Computed properties of Ru2Ni2CuAl5 (P2/m)

The starting structure is that of RuAl (Pm-3m), with 1/5 of the Ru replaced by Cu and 2/5 of the Ru replaced by Ni in one ordered arrangement.

Structure relaxed by PBEsol in the program Quantum ESPRESSO. Relaxed separately: the machine-learned potential PET-OMat-S.

Computing times, on virtual CPUs of a shared server
Method | k-points | One run
PBEsol (Quantum ESPRESSO) | 6×11×5 | 2.5 min on 8 CPUs
revTPSS (VASP) | 6×11×5 | not given
PET-OMat-S | n/a | under 1 s on 1 CPU
One run is the wall time to compute the 10-atom cell from scratch, at fixed geometry with those k-points, plus any analysis of its bands, orbitals and charges, which differs between methods.

The properties listed below are for a state with no moment on Ni. The density of states is a broadened average over interpolated bands, and can be 20% or more from the value at the Fermi level itself. The k-mesh alone can make changes of about 3% in the density of states, so its trend here is hardly resolved.

The crystal is monoclinic (P2/m). Its primitive cell in JSON:
{"lattice_angstrom": [[-0.2945, 0.0, -6.3635], [0.0, -3.0133, 0.0], [-6.5426, 0.0, -0.0037]], "species": ["Al", "Al", "Al", "Al", "Al", "Ni", "Ni", "Cu", "Ru", "Ru"], "fractional": [[0.9042, 0.0, 0.8089], [0.0958, 0.0, 0.1911], [0.3065, 0.0, 0.6085], [0.5, 0.0, 0.0], [0.6935, 0.0, 0.3915], [0.804, 0.5, 0.0968], [0.196, 0.5, 0.9032], [0.0, 0.5, 0.5], [0.39, 0.5, 0.2979], [0.61, 0.5, 0.7021]]}

Formation energy (eV/atom): PBEsol gives −0.609, PET-OMat-S gives −0.615
Volume per atom (Å³): PBEsol gives 12.55, PET-OMat-S gives 12.90
Bulk modulus (GPa): PET-OMat-S gives 163
Density of states at E_F (states/eV per atom): PBEsol gives 0.35

It has no band gap in PBEsol.

At 0 K, PET-OMat-S finds no imaginary vibration in a supercell of 20 atoms.